Relaxed structures: InGaP2

Superlattices of InGaP2 and InAlP2 were built with (001) interfaces. Each has n planes of Ga and then n of Al, and n was varied. Indices refer to the conventional cell of the ordered crystal (P-4m2). Each stands free: its atoms and lattice relaxed, so the two kinds of layer share one in-plane lattice. The two pure crystals are given unstrained, in the same structure.

In2AlGaP4 (P-4m2), 1 + 1 superlattice, relaxed in PBEsol (Quantum ESPRESSO):
{"group": "P-4m2", "cell": {"a": 3.997, "c": 11.337}, "sites": [["Al", "1a", 0, 0, 0], ["Ga", "1d", 0, 0, 0.5], ["In", "2f", 0.5, 0.5, 0.25], ["P", "2g", 0, 0.5, 0.1141], ["P", "2g", 0, 0.5, 0.6145]]}

In2AlGaP4 (P-4m2), 2 + 2 superlattice, relaxed in PBEsol (Quantum ESPRESSO):
{"group": "P-4m2", "cell": {"a": 3.998, "c": 22.677}, "sites": [["Al", "2e", 0, 0, 0.125], ["Ga", "2e", 0, 0, 0.375], ["In", "1b", 0.5, 0.5, 0], ["In", "1c", 0.5, 0.5, 0.5], ["In", "2f", 0.5, 0.5, 0.25], ["P", "2g", 0, 0.5, 0.182], ["P", "2g", 0, 0.5, 0.4322], ["P", "2g", 0, 0.5, 0.6823], ["P", "2g", 0, 0.5, 0.932]]}
